Relaxed structures from a DFT study of Ru on Hf's site in HfSiO4 (I41/amd)

They can include metastable forms and reference structures, such as a clean host or a free molecule. Learned potentials proposed many of the starting structures, and made any amorphous part.

A periodic cell (Hf41O168RuSi42, charge +2, atomic moments summing to 1.9 μB), relaxed in r2SCAN:
252
Lattice="-13.1625 0 5.9708 -6.5812 -13.1625 0 3.2906 3.2906 14.927" pbc="T T T"
O -4.637 -8.218 0.364
Si -3.298 -4.94 0.747
O -6.582 -10.191 1.116
O -6.581 -12.651 1.151
O -9.875 -12.721 1.832
O -3.309 -6.167 1.82
O -3.291 -3.726 1.828
Si -6.582 -11.433 2.229
Hf -3.289 -1.642 2.234
Si -6.581 -4.936 2.262
O -7.746 -8.203 2.585
O -5.422 -8.202 2.584
O -5.367 -1.651 2.647
O -1.213 -1.626 2.644
O -11.943 -11.497 3.32
O -7.799 -11.457 3.303
O -5.365 -11.455 3.303
O -7.802 -4.953 3.314
O -5.36 -4.953 3.314
Hf -9.87 -11.523 3.732
Hf -9.879 -4.921 3.735
Hf -3.281 -4.921 3.734
Si -6.581 -1.642 3.731
Si -6.584 -8.21 3.76
O -9.847 -9.424 4.131
O -9.848 -7.017 4.133
O -3.318 -7.018 4.131
O -9.87 -2.861 4.147
O -3.289 -2.856 4.14
O -3.288 -0.425 4.141
O -13.189 -9.434 4.817
O -6.583 -9.433 4.792
O -13.19 -7.014 4.817
O -6.584 -6.99 4.797
O -6.582 -2.862 4.808
O -6.581 -0.425 4.808
O 0.002 -0.413 4.801
Hf -13.166 -11.516 5.227
Hf -6.58 -11.523 5.223
Si -9.864 -8.221 5.234
Hf -13.169 -4.933 5.229
Hf -6.579 -4.913 5.244
Si -9.87 -1.641 5.225
Si -3.289 -1.641 5.223
O -17.675 -11.52 5.637
O -15.24 -11.511 5.635
O -11.085 -11.502 5.633
O -8.654 -11.512 5.63
O -11.088 -4.945 5.633
O -8.656 -4.933 5.634
O -4.504 -4.934 5.633
O -2.074 -4.941 5.628
O -15.343 -8.225 6.321
O -11.094 -8.222 6.292
O -8.647 -8.22 6.307
O -4.521 -8.222 6.303
O -11.089 -1.636 6.303
O -8.654 -1.639 6.305
O -4.507 -1.641 6.3
O -2.072 -1.639 6.301
Si -16.457 -11.511 6.715
Si -9.87 -11.51 6.716
Hf -13.158 -8.222 6.702
Hf -6.58 -8.221 6.749
Si -9.873 -4.935 6.717
Si -3.286 -4.937 6.714
Hf -13.161 -1.636 6.725
Hf -6.579 -1.632 6.724
O -13.171 -10.286 7.129
O -6.582 -10.297 7.124
O -13.173 -6.151 7.128
O -6.579 -6.144 7.129
O -13.163 -3.713 7.129
O -6.578 -3.714 7.13
O -6.579 0.442 7.126
O 0.002 0.434 7.124
O -16.468 -10.28 7.785
O -9.867 -10.292 7.794
O -9.871 -6.152 7.796
O -3.289 -6.151 7.798
O -9.874 -3.717 7.793
O -3.286 -3.72 7.792
O -9.871 0.443 7.803
O -3.291 0.436 7.797
Si -13.163 -11.505 8.209
Si -6.581 -11.515 8.208
Hf -16.388 -8.226 8.241
Hf -9.867 -8.222 8.221
Hf -3.285 -8.228 8.213
Si -13.162 -4.932 8.208
Si -6.579 -4.929 8.213
Hf -9.868 -1.642 8.208
Hf -3.288 -1.64 8.204
O -14.366 -8.221 8.618
O -11.943 -8.219 8.608
O -7.789 -8.218 8.629
O -5.365 -8.219 8.628
O -11.948 -1.626 8.613
O -7.795 -1.635 8.624
O -5.362 -1.64 8.622
O -1.214 -1.644 8.621
O -14.383 -11.503 9.286
O -11.947 -11.508 9.289
O -14.381 -4.938 9.285
O -11.946 -4.931 9.289
O -7.795 -4.931 9.291
O -5.363 -4.933 9.294
O -1.216 1.648 9.287
O 1.217 1.645 9.288
Hf -16.453 -11.525 9.7
Hf -9.87 -11.513 9.703
Si -13.142 -8.22 9.704
Si -6.577 -8.221 9.716
Hf -9.87 -4.932 9.7
Hf -3.29 -4.93 9.691
Si -13.161 -1.634 9.698
Si -6.578 -1.64 9.703
Si 0.001 -1.645 9.703
O -16.48 -9.426 10.101
O -9.871 -9.437 10.116
O -9.868 -7.005 10.117
O -3.288 -7.002 10.132
O -9.872 -2.859 10.111
O -3.288 -2.862 10.102
O -9.877 -0.426 10.116
O -3.289 -0.428 10.128
O -13.158 -9.436 10.778
O -6.585 -9.442 10.787
O -13.157 -7.003 10.777
O -6.574 -7.004 10.795
O -13.162 -2.852 10.776
O -6.581 -2.856 10.787
O -6.571 -0.426 10.787
O -0.008 -0.433 10.789
Hf -13.16 -11.51 11.194
Si -16.463 -8.222 11.204
Si -9.867 -8.221 11.199
Si -3.289 -8.24 11.187
Hf -13.154 -4.93 11.195
Hf -6.575 -4.93 11.19
Si -3.29 -1.657 11.187
Si -9.874 -1.645 11.194
Hf 0 1.647 11.19
O -17.671 -11.514 11.599
O -15.238 -11.51 11.6
O -11.075 -4.93 11.611
O -8.634 -4.931 11.617
O -4.504 -4.894 11.618
O -2.078 -4.897 11.619
O 2.074 1.638 11.607
O -4.506 1.651 11.611
O -2.072 1.65 11.61
O -4.508 -8.272 12.265
O -15.24 -8.223 12.268
O -11.084 -8.22 12.28
O -8.651 -8.22 12.279
O -4.492 -1.682 12.292
O -2.088 -1.684 12.292
O -11.087 -1.646 12.278
O -8.654 -1.646 12.274
Si -16.454 -11.514 12.683
Hf -13.159 -8.222 12.688
Hf -6.578 -8.235 12.692
Si -3.292 -4.993 12.685
Si -9.856 -4.931 12.686
Hf -13.162 -1.644 12.69
Hf -6.591 -1.637 12.686
Hf 0.009 -1.641 12.685
Si -3.289 1.661 12.685
O -13.16 -10.298 13.1
O -6.581 -10.305 13.102
O -6.511 -6.152 13.119
O -13.159 -6.149 13.097
O -13.161 -3.717 13.097
O -6.528 -3.71 13.118
O -6.572 0.428 13.102
O -0.009 0.422 13.106
O -3.293 -6.267 13.655
O -16.456 -10.297 13.759
O -9.868 -10.298 13.777
O -9.848 -6.141 13.776
O -9.848 -3.721 13.776
O -9.868 0.431 13.764
O -3.288 0.434 13.764
O -3.291 -3.851 13.902
Hf -3.29 -1.594 14.149
Hf -3.289 -8.269 14.157
Hf -9.868 -8.221 14.179
Si -13.16 -4.934 14.176
Si -6.498 -4.93 14.175
Hf -9.87 -1.64 14.18
Si -6.577 1.647 14.18
Si -0.001 1.643 14.182
O -14.375 -8.222 14.591
O -11.941 -8.217 14.596
O -7.793 -8.22 14.595
O -5.358 -8.23 14.596
O -5.344 -1.655 14.605
O -1.237 -1.658 14.605
O -11.942 -1.646 14.598
O -7.785 -1.648 14.59
O -14.371 -4.935 15.265
O -11.939 -4.934 15.255
O -7.693 -4.935 15.282
O -5.237 -4.926 15.292
O -7.793 1.643 15.261
O -5.358 1.639 15.259
O -1.219 1.642 15.263
O 1.216 1.65 15.263
Si -13.16 -8.222 15.674
Si -6.576 -8.22 15.673
Hf -9.88 -4.934 15.65
Si -6.574 -1.65 15.674
Hf -9.871 1.643 15.668
Hf -3.29 1.664 15.683
Ru -3.293 -4.839 15.786
O -16.45 -9.445 16.069
O -9.868 -9.435 16.091
O -9.863 -6.998 16.087
O -9.861 -2.872 16.088
O -3.292 -2.898 16.074
O -3.289 -0.477 16.068
O -9.867 -0.437 16.084
O -13.152 -9.443 16.75
O -6.567 -6.99 16.745
O -6.563 -2.878 16.747
O -13.166 -7.007 16.759
O -13.159 -2.862 16.757
O -6.58 -0.438 16.759
Si -9.87 -8.215 17.168
Hf -13.175 -4.934 17.158
Hf -6.652 -4.935 17.197
Si -9.869 -1.652 17.165
Hf -6.584 1.647 17.161
O -11.112 -4.934 17.576
O -8.679 -4.933 17.582
O -8.655 1.639 17.579
O -4.503 1.635 17.573
O -15.232 -8.271 18.235
O -11.088 -8.216 18.247
O -11.087 -1.652 18.245
O -8.653 -1.66 18.246
Hf -13.164 -8.234 18.658
Si -9.907 -4.934 18.66
Si -9.872 1.628 18.656
O -13.231 -6.152 19.087
O -13.217 -3.713 19.087
O -6.577 2.861 19.066
O -9.873 0.417 19.741
O -9.873 2.838 19.748
Si -13.249 -4.932 20.145
O -11.959 -1.648 20.561

A periodic cell (Hf41O168RuSi42, charge -4), relaxed in r2SCAN:
252
Lattice="-13.1625 0 5.9708 -6.5812 -13.1625 0 3.2906 3.2906 14.927" pbc="T T T"
O -4.479 -8.317 0.341
Si -3.287 -4.939 0.749
O -6.582 -10.32 1.194
O -6.581 -12.778 1.271
O -9.846 -12.739 1.816
O -3.288 -6.148 1.834
O -3.294 -3.72 1.83
Si -6.58 -4.916 2.235
Hf -3.288 -1.645 2.241
Si -6.583 -11.513 2.265
O -1.227 -1.662 2.67
O -5.353 -1.604 2.672
O -7.917 -8.23 2.854
O -5.259 -8.228 2.854
O -11.949 -11.534 3.315
O -7.794 -4.922 3.341
O -5.369 -4.925 3.342
O -7.799 -11.499 3.358
Hf -9.875 -11.505 3.734
Si -6.588 -8.221 3.724
Hf -9.868 -4.951 3.731
Hf -3.298 -4.946 3.737
Si -6.58 -1.634 3.733
O -9.944 -9.463 4.178
O -9.938 -6.987 4.177
O -3.237 -6.984 4.185
O -9.872 -2.875 4.151
O -3.293 -2.86 4.152
O -3.286 -0.423 4.151
O -13.148 -9.435 4.802
O -13.146 -6.997 4.806
O -6.588 -7.004 4.844
O -6.577 -2.85 4.814
O -6.588 -0.423 4.823
O -0.003 -0.426 4.814
O -6.588 -9.434 4.854
Hf -13.18 -11.506 5.214
Hf -6.586 -11.49 5.234
Si -9.901 -8.224 5.222
Hf -13.163 -4.91 5.221
Hf -6.579 -4.948 5.22
Si -9.861 -1.66 5.228
Si -3.289 -1.641 5.226
O -17.668 -11.473 5.628
O -11.105 -11.531 5.645
O -11.092 -4.915 5.647
O -4.502 -4.922 5.646
O -2.066 -4.908 5.647
O -15.232 -11.52 5.655
O -8.665 -11.52 5.654
O -8.657 -4.931 5.651
O -15.219 -8.231 6.257
O -11.105 -8.223 6.325
O -8.68 -8.224 6.299
O -4.506 -8.223 6.306
O -11.07 -1.659 6.314
O -8.648 -1.659 6.311
O -4.506 -1.639 6.304
O -2.071 -1.639 6.305
Si -16.462 -11.507 6.716
Si -9.887 -11.52 6.72
Hf -13.193 -8.213 6.718
Hf -6.583 -8.22 6.7
Si -9.876 -4.929 6.722
Si -3.285 -4.927 6.728
Hf -13.164 -1.59 6.695
Hf -6.58 -1.643 6.714
O -13.166 -10.298 7.13
O -6.599 -10.303 7.145
O -13.159 -6.14 7.136
O -6.581 -6.144 7.134
O -13.16 -3.703 7.125
O -6.582 -3.711 7.133
O -6.585 0.429 7.138
O 0.01 0.428 7.135
O -16.437 -10.32 7.827
O -9.885 -10.303 7.799
O -9.885 -6.146 7.8
O -3.284 -6.145 7.79
O -9.866 -3.717 7.808
O -3.289 -3.702 7.794
O -9.893 0.425 7.787
O -3.306 0.427 7.799
Si -13.168 -11.512 8.21
Hf -16.55 -8.233 8.192
Hf -9.889 -8.225 8.199
Si -13.161 -4.915 8.206
Si -6.581 -4.93 8.209
Hf -9.88 -1.638 8.212
Hf -3.291 -1.648 8.224
Si -0.003 1.642 8.217
Hf -3.294 -8.219 8.263
O -14.397 -8.223 8.606
O -11.96 -8.223 8.636
O -7.825 -8.204 8.601
O -5.395 -8.247 8.61
O -11.934 -1.661 8.644
O -7.802 -1.64 8.623
O -5.373 -1.64 8.622
O -1.209 -1.637 8.621
O -18.53 -11.5 9.329
O -14.379 -11.524 9.293
O -11.95 -11.509 9.289
O -14.374 -4.917 9.291
O -11.944 -4.923 9.29
O -7.8 -4.934 9.283
O -5.363 -4.925 9.279
O -1.231 1.609 9.279
O 1.21 1.656 9.298
Hf -16.459 -11.495 9.712
Si -13.195 -8.223 9.694
Si -6.611 -8.243 9.686
Hf -9.861 -4.933 9.712
Si -13.164 -1.641 9.702
Si -6.588 -1.642 9.704
Si 0.006 -1.641 9.703
Hf -3.293 1.639 9.708
Hf -3.285 -4.93 9.75
O -9.877 -9.445 10.112
O -9.876 -7.009 10.114
O -3.292 -7.02 10.056
O -9.864 -2.856 10.125
O -3.288 -2.828 10.093
O -9.864 -0.421 10.119
O -3.298 -0.421 10.11
O -16.398 -9.455 10.155
O -6.718 -9.483 10.727
O -13.18 -9.441 10.779
O -13.179 -7.004 10.775
O -6.579 -7.025 10.76
O -13.159 -2.855 10.79
O -6.598 -2.857 10.778
O -6.591 -0.42 10.774
O 0.014 -0.422 10.774
Si -16.443 -8.219 11.209
Si -9.874 -8.228 11.192
Hf -13.164 -4.931 11.191
Hf -6.53 -4.941 11.197
Si -9.864 -1.636 11.2
Si -3.29 -1.639 11.204
Hf -6.586 1.645 11.197
Hf 0.002 1.645 11.203
Si -3.293 -8.128 11.314
O -17.669 -11.515 11.625
O -15.234 -11.524 11.619
O -11.086 -4.931 11.607
O -8.654 -4.931 11.605
O -4.507 -4.855 11.579
O -2.068 -4.863 11.577
O -4.513 1.636 11.611
O -2.085 1.621 11.603
O 2.076 1.67 11.619
O -4.652 -8.607 12.125
O -4.53 -1.608 12.243
O -2.05 -1.608 12.242
O -15.227 -8.223 12.293
O -11.099 -8.227 12.257
O -8.666 -8.225 12.274
O -11.086 -1.634 12.271
O -8.651 -1.635 12.28
O -3.3 -6.8 12.52
Hf -6.542 -8.262 12.66
Hf -13.17 -8.224 12.69
Si -3.288 -5.133 12.749
Si -9.865 -4.928 12.689
Hf -6.561 -1.659 12.692
Hf -0.014 -1.661 12.69
Hf -13.158 -1.639 12.684
Si -9.87 1.647 12.7
Si -3.294 1.618 12.697
O -13.153 -10.305 13.101
O -6.639 -10.326 13.101
O -6.568 -6.165 13.058
O -13.156 -6.143 13.091
O -13.149 -3.713 13.101
O -6.581 -3.729 13.099
O -6.602 0.429 13.095
O 0.011 0.417 13.102
O -3.288 -3.634 13.602
O -16.449 -10.297 13.77
O -9.876 -10.302 13.75
O -9.877 -6.15 13.759
O -9.881 -3.706 13.761
O -9.872 0.431 13.772
O -3.289 0.417 13.783
Hf -9.855 -8.226 14.168
Hf -3.29 -7.907 14.237
Si -6.572 -4.966 14.168
Si -13.151 -4.933 14.179
Hf -3.287 -1.746 14.232
Hf -9.866 -1.625 14.194
Si -6.585 1.639 14.182
Si -0.011 1.629 14.184
O -14.349 -8.245 14.585
O -11.927 -8.206 14.569
O -7.8 -8.235 14.605
O -5.365 -8.185 14.58
O -11.945 -1.639 14.588
O -7.805 -1.647 14.604
O -5.387 -1.622 14.578
O -1.19 -1.627 14.58
Ru -3.291 -5.237 15.021
O -14.374 -4.928 15.243
O -7.822 -4.94 15.214
O -5.397 -5.028 15.265
O -11.936 -4.938 15.254
O -5.365 1.619 15.251
O -1.22 1.639 15.269
O 1.202 1.632 15.266
O -7.798 1.653 15.264
Si -13.134 -8.242 15.663
Si -6.572 -8.221 15.668
Hf -9.857 -4.928 15.685
Si -6.58 -1.646 15.675
Hf -3.295 1.638 15.665
Hf -9.872 1.734 15.705
O -16.453 -9.386 16.058
O -9.875 -9.438 16.077
O -9.87 -7.008 16.085
O -9.877 -2.841 16.087
O -3.292 -2.764 16.052
O -9.877 -0.404 16.091
O -3.283 -0.339 16.164
O -13.034 -9.48 16.703
O -13.163 -7.024 16.734
O -13.146 -2.859 16.745
O -6.601 -7.033 16.777
O -6.58 -2.857 16.756
O -6.58 -0.427 16.753
Hf -6.497 -4.946 17.14
Si -9.876 -8.227 17.162
Hf -13.199 -4.941 17.166
Si -9.875 -1.62 17.167
Hf -6.581 1.648 17.17
O -11.084 -4.926 17.58
O -8.647 -4.927 17.559
O -8.655 1.668 17.59
O -4.507 1.661 17.587
O -15.097 -8.6 18.102
O -11.083 -8.222 18.249
O -11.091 -1.639 18.248
O -8.656 -1.63 18.244
Hf -13.204 -8.26 18.634
Si -9.856 -4.922 18.648
Si -9.871 1.708 18.686
O -13.177 -6.166 19.031
O -13.165 -3.73 19.069
O -6.532 2.84 19.079
O -9.872 0.435 19.718
O -9.871 2.864 19.816
Si -13.177 -4.965 20.139
O -11.933 -1.651 20.576

A periodic cell (Hf41O168RuSi42, charge -3, atomic moments summing to 1 μB), relaxed in r2SCAN:
252
Lattice="-13.1625 0 5.9708 -6.5812 -13.1625 0 3.2906 3.2906 14.927" pbc="T T T"
O -4.525 -8.311 0.312
Si -3.287 -4.939 0.752
O -6.583 -10.355 1.069
O -6.581 -12.781 1.237
O -9.853 -12.739 1.817
O -3.3 -6.152 1.832
O -3.288 -3.722 1.834
Si -6.584 -11.494 2.223
Si -6.581 -4.894 2.242
Hf -3.292 -1.647 2.243
O -1.221 -1.665 2.665
O -5.352 -1.603 2.673
O -7.912 -8.24 2.841
O -5.265 -8.238 2.841
O -11.946 -11.524 3.316
O -7.798 -11.476 3.318
O -7.795 -4.907 3.344
O -5.367 -4.908 3.346
Hf -9.871 -11.504 3.727
Si -6.589 -8.217 3.722
Hf -9.866 -4.95 3.734
Hf -3.298 -4.944 3.744
Si -6.579 -1.632 3.736
O -3.28 -0.422 4.148
O -9.945 -9.46 4.173
O -9.935 -6.993 4.174
O -3.243 -6.988 4.18
O -9.873 -2.876 4.153
O -3.29 -2.857 4.152
O -13.16 -9.436 4.805
O -13.16 -7.004 4.809
O -6.589 -6.998 4.836
O -6.578 -2.845 4.82
O -6.587 -0.42 4.823
O -0.001 -0.417 4.805
O -6.589 -9.43 4.85
Hf -13.173 -11.507 5.221
Hf -6.585 -11.483 5.218
Si -9.904 -8.226 5.226
Hf -13.163 -4.929 5.222
Hf -6.579 -4.943 5.223
Si -9.862 -1.663 5.232
Si -3.286 -1.639 5.227
O -17.671 -11.51 5.622
O -15.237 -11.519 5.645
O -11.1 -11.529 5.643
O -8.662 -11.517 5.639
O -11.095 -4.921 5.649
O -8.659 -4.933 5.651
O -4.501 -4.925 5.65
O -2.066 -4.913 5.651
O -15.251 -8.234 6.277
O -11.112 -8.225 6.323
O -8.682 -8.224 6.302
O -4.506 -8.222 6.307
O -11.079 -1.657 6.312
O -8.65 -1.659 6.316
O -4.504 -1.636 6.305
O -2.069 -1.637 6.306
Si -16.462 -11.514 6.713
Si -9.88 -11.518 6.715
Hf -13.198 -8.221 6.721
Hf -6.584 -8.219 6.697
Si -9.877 -4.932 6.724
Si -3.284 -4.929 6.732
Hf -13.164 -1.634 6.724
Hf -6.577 -1.643 6.719
O -13.171 -10.299 7.13
O -6.597 -10.301 7.139
O -13.163 -6.15 7.137
O -6.58 -6.145 7.135
O -13.161 -3.719 7.133
O -6.581 -3.711 7.136
O -6.587 0.429 7.137
O 0.009 0.432 7.129
O -16.449 -10.314 7.809
O -9.88 -10.302 7.795
O -9.884 -6.147 7.803
O -3.284 -6.142 7.804
O -9.869 -3.718 7.808
O -3.287 -3.704 7.8
O -9.888 0.425 7.788
O -3.298 0.429 7.796
Si -13.169 -11.514 8.211
Hf -16.545 -8.231 8.21
Hf -9.889 -8.225 8.2
Si -13.162 -4.932 8.214
Si -6.578 -4.931 8.212
Hf -9.874 -1.641 8.215
Hf -3.289 -1.645 8.223
Si -0.003 1.644 8.213
Hf -3.295 -8.217 8.263
O -14.398 -8.224 8.609
O -11.962 -8.226 8.633
O -7.822 -8.206 8.607
O -5.391 -8.242 8.61
O -11.939 -1.665 8.638
O -7.801 -1.64 8.626
O -5.369 -1.639 8.623
O -1.209 -1.638 8.621
O -18.532 -11.477 9.29
O -14.382 -11.521 9.292
O -11.951 -11.51 9.289
O -14.376 -4.926 9.296
O -11.945 -4.93 9.295
O -7.797 -4.938 9.287
O -5.361 -4.925 9.286
O -1.228 1.618 9.28
O 1.21 1.656 9.296
Hf -16.461 -11.496 9.705
Si -13.192 -8.224 9.697
Si -6.605 -8.242 9.688
Hf -9.861 -4.935 9.712
Si -13.163 -1.641 9.707
Si -6.584 -1.641 9.705
Si 0.007 -1.642 9.703
Hf -3.292 1.642 9.705
Hf -3.283 -4.923 9.754
O -16.398 -9.453 10.15
O -9.881 -9.443 10.111
O -9.878 -7.009 10.116
O -3.291 -7.011 10.086
O -9.864 -2.855 10.124
O -3.288 -2.83 10.099
O -9.871 -0.421 10.115
O -3.297 -0.419 10.113
O -6.69 -9.476 10.739
O -13.179 -9.441 10.781
O -13.176 -7.006 10.779
O -6.56 -7.03 10.771
O -13.159 -2.854 10.793
O -6.593 -2.856 10.78
O -6.588 -0.42 10.776
O 0.01 -0.424 10.777
Hf -13.169 -11.516 11.199
Si -16.444 -8.22 11.21
Si -9.876 -8.228 11.192
Hf -13.163 -4.933 11.199
Hf -6.535 -4.94 11.197
Si -9.865 -1.634 11.2
Si -3.29 -1.637 11.206
Hf -0.006 1.643 11.198
Si -3.291 -8.131 11.314
O -17.672 -11.512 11.611
O -15.238 -11.521 11.616
O -11.083 -4.929 11.611
O -8.65 -4.933 11.606
O -4.508 -4.863 11.594
O -2.064 -4.865 11.592
O -4.514 1.641 11.611
O -2.087 1.628 11.603
O 2.073 1.659 11.62
O -4.613 -8.624 12.184
O -15.229 -8.221 12.294
O -11.097 -8.223 12.264
O -8.664 -8.226 12.272
O -11.087 -1.634 12.272
O -8.652 -1.632 12.279
O -4.525 -1.613 12.252
O -2.054 -1.615 12.252
O -3.29 -6.8 12.617
Si -16.457 -11.512 12.694
Hf -6.556 -8.265 12.662
Hf -13.172 -8.223 12.691
Si -3.286 -5.121 12.744
Si -9.86 -4.926 12.69
Hf -6.565 -1.652 12.693
Hf -0.012 -1.658 12.692
Hf -13.158 -1.635 12.688
Si -3.296 1.628 12.695
O -13.156 -10.302 13.103
O -6.635 -10.328 13.102
O -6.562 -6.17 13.067
O -13.156 -6.144 13.095
O -13.149 -3.712 13.104
O -6.579 -3.727 13.099
O -6.602 0.433 13.097
O 0.011 0.418 13.102
O -3.288 -3.645 13.634
O -16.456 -10.295 13.768
O -9.875 -10.296 13.753
O -9.865 -6.146 13.763
O -9.869 -3.707 13.766
O -9.877 0.437 13.771
O -3.29 0.427 13.782
Hf -3.291 -8.196 14.148
Hf -9.86 -8.221 14.17
Si -6.561 -4.962 14.164
Si -13.149 -4.932 14.182
Hf -3.287 -1.712 14.239
Hf -9.866 -1.624 14.19
Si -6.588 1.642 14.183
Si -0.009 1.628 14.186
O -14.355 -8.242 14.587
O -11.93 -8.206 14.579
O -7.795 -8.231 14.595
O -5.363 -8.223 14.576
O -11.943 -1.638 14.59
O -7.805 -1.648 14.605
O -5.386 -1.616 14.579
O -1.191 -1.62 14.582
Ru -3.292 -5.206 15.046
O -5.35 -5.02 15.237
O -7.788 -4.94 15.233
O -14.37 -4.929 15.252
O -11.934 -4.941 15.258
O -5.368 1.627 15.254
O -1.217 1.639 15.272
O 1.21 1.633 15.264
O -7.8 1.654 15.266
Si -13.141 -8.241 15.666
Si -6.573 -8.227 15.666
Hf -9.851 -4.925 15.682
Si -6.58 -1.646 15.676
Hf -9.875 1.73 15.697
Hf -3.296 1.652 15.667
O -16.454 -9.381 16.066
O -9.87 -9.43 16.077
O -9.865 -7.003 16.085
O -9.874 -2.842 16.087
O -3.291 -2.735 16.055
O -9.875 -0.404 16.09
O -3.284 -0.326 16.157
O -13.058 -9.474 16.716
O -13.181 -7.029 16.746
O -13.146 -2.859 16.747
O -6.59 -7.025 16.76
O -6.569 -2.861 16.753
O -6.583 -0.429 16.757
Si -9.871 -8.221 17.163
Hf -13.192 -4.94 17.167
Hf -6.503 -4.943 17.158
Si -9.873 -1.621 17.166
Hf -6.574 1.643 17.171
O -11.086 -4.931 17.578
O -8.65 -4.926 17.564
O -8.652 1.656 17.593
O -4.507 1.666 17.589
O -15.132 -8.624 18.156
O -11.081 -8.222 18.247
O -11.088 -1.637 18.249
O -8.656 -1.634 18.245
Hf -13.189 -8.264 18.637
Si -9.863 -4.927 18.648
Si -9.871 1.672 18.674
O -13.182 -6.173 19.04
O -13.164 -3.729 19.07
O -6.533 2.837 19.08
O -9.872 0.43 19.732
O -9.871 2.843 19.807
Si -13.187 -4.964 20.135
O -11.933 -1.654 20.579
